Relaxed structures: ZrTi3Si4

In ZrTi3Si4, one Ti atom in 12 (site 2 of 3) was replaced by Mg, Nb or Ag. All runs used one cell of 32 atoms, in which the atoms and the lattice relaxed.

Mg substituting for Ti (site 2 of 3) in ZrTi3Si4 (Pm), 1 in 12, relaxed in PBE:
32
Lattice="-5.0968 0 6.7026 5.1439 0 6.7388 -5.1204 7.3721 -0.0181" pbc="T T T"
Ti -4.476 5.513 1.156
Zr -1.91 3.687 2.166
Si 0.759 0 3.066
Si -4.388 3.676 3.081
Si -0.679 1.855 3.7
Si -5.8 5.517 3.682
Ti 1.929 1.839 4.548
Ti -3.202 1.858 4.545
Ti -3.191 5.533 4.53
Ti -5.765 3.69 5.506
Ti -0.645 3.682 5.524
Mg -0.554 0 5.603
Si -3.338 0 6.384
Si 1.911 0 6.43
Si -3.327 3.707 6.383
Si 1.793 3.665 6.401
Si -1.837 1.871 6.929
Si 3.339 1.858 6.947
Si -6.958 5.501 6.911
Si -1.781 5.514 6.929
Ti 0.675 1.832 7.925
Ti -4.452 1.859 7.877
Ti -4.446 5.54 7.907
Zr -1.863 0 8.88
Zr 3.253 0 8.892
Zr -1.886 3.685 8.887
Si 0.773 0 9.833
Si -4.364 3.696 9.802
Si -5.796 5.535 10.434
Si -0.675 1.838 10.452
Ti -3.178 5.514 11.266
Ti -0.612 0 12.268

Nb substituting for Ti (site 2 of 3) in ZrTi3Si4 (Pm), 1 in 12, relaxed in PBE:
32
Lattice="-5.0696 0 6.6488 5.1422 0 6.7043 -5.1059 7.3775 -0.0277" pbc="T T T"
Ti -4.456 5.53 1.144
Zr -1.88 3.688 2.152
Si 0.75 0 3.067
Si -4.357 3.686 3.055
Si -0.686 1.853 3.687
Si -5.792 5.525 3.659
Ti -3.179 1.845 4.506
Ti 1.926 1.842 4.53
Ti -3.18 5.535 4.502
Nb -0.613 0 5.506
Ti -5.723 3.702 5.474
Ti -0.617 3.675 5.502
Si -3.291 0 6.341
Si -3.285 3.695 6.332
Si 1.844 0 6.368
Si 1.821 3.683 6.359
Si 3.332 1.848 6.902
Si -1.8 1.858 6.892
Si -6.906 5.52 6.865
Si -1.774 5.529 6.874
Ti -4.419 1.848 7.82
Ti 0.683 1.843 7.846
Ti -4.423 5.535 7.819
Zr -1.837 0 8.827
Zr -1.844 3.689 8.829
Zr 3.26 0 8.857
Si -4.321 3.692 9.732
Si 0.782 0 9.762
Si -0.649 1.847 10.388
Si -5.754 5.531 10.36
Ti -3.143 5.533 11.183
Ti -0.579 0 12.176

Ag substituting for Ti (site 2 of 3) in ZrTi3Si4 (Pm), 1 in 12, relaxed in PBE:
32
Lattice="-5.0957 0 6.6834 5.1493 0 6.7245 -5.1225 7.3831 -0.0205" pbc="T T T"
Ti -4.474 5.533 1.149
Zr -1.917 3.69 2.155
Si 0.768 0 3.044
Si -4.4 3.692 3.071
Si -0.679 1.841 3.724
Si -5.801 5.542 3.703
Ti 1.94 1.845 4.529
Ti -3.217 1.869 4.531
Ti -3.182 5.538 4.508
Ti -5.767 3.675 5.487
Ti -0.644 3.708 5.507
Ag -0.476 0 5.707
Si -3.359 0 6.349
Si 1.934 0 6.414
Si -3.328 3.717 6.366
Si 1.794 3.666 6.387
Si -1.839 1.877 6.881
Si 3.343 1.86 6.931
Si -6.961 5.506 6.861
Si -1.78 5.523 6.91
Ti 0.684 1.838 7.91
Ti -4.448 1.85 7.853
Ti -4.438 5.545 7.889
Zr -1.859 0 8.848
Zr 3.251 0 8.861
Zr -1.89 3.694 8.859
Si 0.776 0 9.805
Si -4.373 3.691 9.775
Si -0.671 1.841 10.413
Si -5.794 5.542 10.392
Ti -3.191 5.515 11.235
Ti -0.616 0 12.227
